Relaxed structures: MgHgS2

Films of MgHgS2 with (010) faces were cut to different thicknesses. Each has the bulk's composition, and bare surfaces. Indices refer to the conventional cell of the ordered crystal (Pna21). On the hexagonal axes of the simpler crystal in which Mg and Hg aren't told apart, (010) is of the type {11-20}. The in-plane lattice was held at the bulk's, and all atoms relaxed.

MgHgS2 (Pna21), relaxed in PBEsol:
{"group": "Pna2_1", "cell": {"a": 7.08, "b": 8.118, "c": 6.645}, "sites": [["Hg", "4a", 0.0882, 0.6237, 0.0017], ["Mg", "4a", 0.0846, 0.1247, 0.9999], ["S", "4a", 0.0755, 0.1191, 0.3683], ["S", "4a", 0.0879, 0.6319, 0.3844]]}

MgHgS2 (Pna21), relaxed in r2SCAN:
{"group": "Pna2_1", "cell": {"a": 7.109, "b": 8.169, "c": 6.685}, "sites": [["Hg", "4a", 0.0871, 0.6239, 0.0018], ["Mg", "4a", 0.0835, 0.1248, 0.0001], ["S", "4a", 0.0747, 0.1174, 0.3664], ["S", "4a", 0.0897, 0.6334, 0.3861]]}

The (010) surface of MgHgS2 (Pna21), 4.1 Å film, relaxed in HSE06:
8
Lattice="6.676 0 0 0 7.1103 0 0 0 15.1409" pbc="T T F"
S 4.258 2.943 6.35
S 0.983 0.497 6.481
Mg 3.203 0.972 7.168
Hg 6.549 2.576 7.229
Hg 3.211 4.534 7.912
Mg 6.541 6.139 7.973
S 4.321 6.613 8.66
S 0.92 4.168 8.791

The (010) surface of MgHgS2 (Pna21), 4.1 Å film, relaxed in PBEsol:
8
Lattice="6.6451 0 0 0 7.08 0 0 0 15.1409" pbc="T T F"
S 4.252 2.933 6.344
S 0.968 0.498 6.448
Mg 3.176 0.977 7.196
Hg 6.528 2.562 7.25
Hg 3.205 4.518 7.891
Mg 6.498 6.103 7.945
S 4.291 6.582 8.692
S 0.929 4.147 8.797

The (010) surface of MgHgS2 (Pna21), 4.1 Å film, relaxed in r2SCAN:
8
Lattice="6.6858 0 0 0 7.1095 0 0 0 15.1409" pbc="T T F"
S 4.267 2.939 6.328
S 0.984 0.494 6.482
Mg 3.205 0.974 7.168
Hg 6.558 2.582 7.244
Hg 3.215 4.527 7.897
Mg 6.548 6.135 7.973
S 4.327 6.616 8.659
S 0.924 4.17 8.813

The (010) surface of MgHgS2 (Pna21), 8.1 Å film, relaxed in HSE06:
16
Lattice="6.676 0 0 0 7.1103 0 0 0 19.1999" pbc="T T F"
S 4.146 3.051 6.333
S 0.958 0.411 6.481
Hg 6.431 2.47 6.953
Mg 3.175 0.993 7.053
Hg 3.373 4.287 8.367
Mg 0.101 6.462 8.492
S 4.304 6.651 8.601
S 0.822 4.117 8.66
S 0.822 0.561 10.54
S 4.304 3.096 10.599
Mg 0.101 2.907 10.708
Hg 3.373 0.732 10.833
Mg 3.175 4.548 12.147
Hg 6.431 6.026 12.247
S 0.958 3.966 12.719
S 4.146 6.606 12.867

The (010) surface of MgHgS2 (Pna21), 8.1 Å film, relaxed in PBEsol:
16
Lattice="6.6451 0 0 0 7.08 0 0 0 19.1999" pbc="T T F"
S 4.132 3.086 6.345
S 0.966 0.39 6.485
Hg 6.367 2.403 6.97
Mg 3.143 1.053 7.134
Hg 3.357 4.276 8.399
Mg 0.118 6.416 8.503
S 0.825 4.068 8.648
S 4.293 6.627 8.623
S 0.825 0.528 10.552
S 4.293 3.087 10.577
Mg 0.118 2.876 10.696
Hg 3.357 0.736 10.801
Mg 3.143 4.593 12.066
Hg 6.367 5.943 12.23
S 0.966 3.93 12.715
S 4.132 6.626 12.855

The (010) surface of MgHgS2 (Pna21), 8.1 Å film, relaxed in r2SCAN:
16
Lattice="6.6858 0 0 0 7.1095 0 0 0 19.1999" pbc="T T F"
S 4.146 3.079 6.324
S 0.98 0.39 6.487
Hg 6.409 2.421 6.934
Mg 3.178 1.025 7.075
Hg 3.368 4.309 8.375
Mg 0.112 6.445 8.5
S 4.329 6.67 8.597
S 0.82 4.099 8.656
S 0.82 0.544 10.544
S 4.329 3.115 10.603
Mg 0.112 2.89 10.7
Hg 3.368 0.754 10.825
Mg 3.178 4.579 12.125
Hg 6.409 5.976 12.266
S 0.98 3.945 12.713
S 4.146 6.634 12.876

The (010) surface of MgHgS2 (Pna21), 12.2 Å film, relaxed in HSE06:
24
Lattice="6.676 0 0 0 7.1103 0 0 0 23.2589" pbc="T T F"
S 4.099 3.071 6.346
S 0.932 0.392 6.471
Hg 6.371 2.429 6.89
Mg 3.145 0.992 7.019
Hg 3.345 4.225 8.463
Mg 0.08 6.448 8.494
S 4.284 6.621 8.54
S 0.788 4.112 8.602
S 0.834 0.615 10.491
Mg 0.06 2.956 10.636
S 4.274 3.06 10.624
Hg 3.413 0.655 10.713
Hg 0.075 6.455 12.546
S 0.936 4.05 12.635
Mg 3.398 4.154 12.622
S 4.172 6.495 12.768
S 0.946 0.49 14.719
S 4.126 2.999 14.657
Mg 3.418 0.662 14.765
Hg 0.007 2.885 14.796
Mg 6.483 6.118 16.24
Hg 3.033 4.681 16.369
S 4.27 6.718 16.788
S 0.761 4.04 16.913

The (010) surface of MgHgS2 (Pna21), 12.2 Å film, relaxed in PBEsol:
24
Lattice="6.6451 0 0 0 7.08 0 0 0 23.2589" pbc="T T F"
S 4.071 3.118 6.396
S 0.951 0.347 6.487
Hg 6.267 2.297 6.879
Mg 3.099 1.07 7.159
Hg 3.314 4.237 8.535
Mg 0.098 6.371 8.512
S 0.784 4.034 8.565
S 4.278 6.6 8.59
S 0.859 0.592 10.483
Mg 0.078 2.927 10.618
S 4.265 3.057 10.64
Hg 3.414 0.666 10.741
Hg 0.091 6.414 12.518
S 0.942 4.023 12.619
Mg 3.4 4.153 12.641
S 4.182 6.488 12.776
S 0.956 0.48 14.669
Mg 3.421 0.709 14.747
Hg 6.636 2.843 14.724
S 4.107 3.046 14.694
Mg 6.422 6.01 16.1
Hg 2.944 4.784 16.38
S 4.274 6.733 16.772
S 0.749 3.962 16.863

The (010) surface of MgHgS2 (Pna21), 12.2 Å film, relaxed in r2SCAN:
24
Lattice="6.6858 0 0 0 7.1095 0 0 0 23.2589" pbc="T T F"
S 4.083 3.13 6.358
S 0.964 0.36 6.474
Hg 6.295 2.314 6.811
Mg 3.136 1.057 7.078
Hg 3.324 4.269 8.521
Mg 0.094 6.412 8.497
S 4.314 6.653 8.542
S 0.779 4.079 8.565
S 0.854 0.611 10.47
Mg 0.08 2.953 10.611
S 4.306 3.08 10.643
Hg 3.44 0.669 10.74
Hg 0.097 6.44 12.519
S 0.964 4.03 12.616
Mg 3.423 4.157 12.648
S 4.197 6.498 12.789
S 0.971 0.457 14.717
Hg 6.667 2.84 14.738
S 4.122 3.031 14.694
Mg 3.437 0.697 14.762
Mg 6.478 6.053 16.181
Hg 2.952 4.795 16.448
S 4.307 6.749 16.785
S 0.74 3.98 16.901
